Relaxed structures: TiSiO4

In TiSiO4, one Si atom in 6 was replaced by B, Al or Ga. All runs used one cell of 36 atoms, in which the atoms and the lattice relaxed.

TiSiO4 (C2), relaxed in PBEsol:
{"group": "C2", "cell": {"a": 5.593, "b": 9.686, "c": 9.082, "beta": 90.0}, "sites": [["O", "2a", 0, 0.6694, 0], ["O", "2b", 0, 0.3356, 0.5], ["O", "4c", 0.0006, 0.5078, 0.7653], ["O", "4c", 0.2355, 0.7456, 0.7613], ["O", "4c", 0.2386, 0.7442, 0.238], ["Si", "4c", 0.0006, 0.6667, 0.1774], ["Ti", "4c", 0.0006, 0.3333, 0.3018]]}

B substituting for Si in TiSiO4 (C2), 1 in 6, spin-polarized, relaxed in PBEsol:
36
Lattice="-0.006 9.4767 -0.0051 -8.2756 -4.7331 -0.0296 -5.4842 -0.0013 8.902" pbc="T T T"
O -8.348 -1.783 0.095
O -5.47 2.851 0.12
Si -2.788 7.869 1.419
B -5.498 3.111 1.547
Si -8.294 -1.648 1.704
O -2.864 -0.054 1.899
O -5.511 4.52 1.888
O -1.397 7.211 1.939
O -6.717 2.489 2.045
O -4.05 7.047 2.025
O -8.17 -0.078 2.111
O -4.323 2.482 2.132
O -7.005 -2.462 2.264
O -9.657 -2.27 2.33
Ti -8.208 1.664 2.577
Ti -5.48 6.126 2.635
Ti -2.913 1.56 2.703
O -8.272 1.781 4.372
O -5.333 5.997 4.444
O -3.055 1.321 4.493
Ti -11.063 -3.141 6.223
Ti -8.228 1.718 6.168
Ti -5.431 6.325 6.205
O -9.431 -2.424 6.444
O -6.817 7.417 6.548
O -8.44 0.022 6.707
O -6.643 2.348 6.718
O -12.18 2.37 6.746
O -12.304 -2.001 6.845
O -9.554 2.749 6.818
Si -8.244 -1.539 7.113
O -11.193 4.794 7.145
O -5.674 4.788 7.107
Si -10.981 3.212 7.446
Si -5.472 3.211 7.441
O -8.317 7.783 8.71

Al substituting for Si in TiSiO4 (C2), 1 in 6, spin-polarized, relaxed in PBEsol:
36
Lattice="0 9.735 0.0004 -8.4313 -4.8675 -0.001 -5.6199 0.0004 9.1489" pbc="T T T"
O -2.807 8.113 0.059
Si -8.435 -1.62 1.539
Al -5.623 3.248 1.64
Si -2.814 8.116 1.673
O -7.099 -2.35 2.095
O -8.472 -0.094 2.08
O -1.308 2.457 2.086
O -2.769 -0.096 2.221
O -7.048 2.427 2.231
O -4.202 2.428 2.244
O -5.626 4.892 2.232
O -1.519 7.314 2.227
O -4.158 7.394 2.217
Ti -8.47 1.571 2.784
Ti -2.749 1.62 2.789
Ti -5.652 6.55 2.787
O -11.124 -3.188 4.609
O -8.436 1.494 4.606
O -5.723 6.561 4.61
Ti -11.21 -3.23 6.396
Ti -8.427 1.588 6.393
Ti -5.646 6.504 6.396
O -12.569 2.481 6.906
O -9.913 2.472 6.903
O -6.948 2.476 6.924
O -4.288 2.474 6.927
O -11.233 4.776 6.906
O -5.616 4.779 6.928
O -9.757 -2.393 7.062
O -8.429 -0.088 7.058
O -7.096 7.344 7.062
Si -11.238 3.243 7.464
Si -5.617 3.243 7.461
Si -8.427 -1.623 7.594
O -11.235 3.236 9.061
O -5.619 3.239 9.075

Ga substituting for Si in TiSiO4 (C2), 1 in 6, spin-polarized, relaxed in PBEsol:
36
Lattice="0.0056 9.6866 -0.0059 -8.4562 -4.8481 -0.0113 -5.62 -0.0088 9.0733" pbc="T T T"
O -2.715 7.92 0.096
Si -8.48 -1.483 1.497
Ga -5.624 3.318 1.606
Si -2.801 8.192 1.686
O -8.49 0.114 1.782
O -5.581 5.114 1.849
O -2.698 0.092 2.005
O -7.134 -2.13 2.123
O -9.762 -2.168 2.216
O -7.143 2.642 2.349
O -4.2 7.63 2.279
O -4.188 2.558 2.424
O -1.581 7.412 2.417
Ti -5.668 6.645 2.679
Ti -8.516 1.645 2.754
Ti -2.715 1.709 2.824
O -8.437 1.258 4.533
O -5.751 6.388 4.487
O -11.091 -3.343 4.623
Ti -8.428 1.459 6.308
Ti -5.659 6.373 6.272
Ti -11.217 -3.33 6.408
O -12.594 2.384 6.729
O -9.924 2.381 6.73
O -6.945 2.369 6.788
O -4.281 2.375 6.884
O -5.62 4.67 6.86
O -7.102 7.222 6.945
O -11.257 4.658 7.001
O -9.77 -2.475 7.068
O -8.444 -0.17 7.07
Si -11.258 3.072 7.368
Si -5.634 3.129 7.379
Si -8.419 -1.72 7.563
O -11.244 2.781 8.947
O -5.706 3.082 8.992
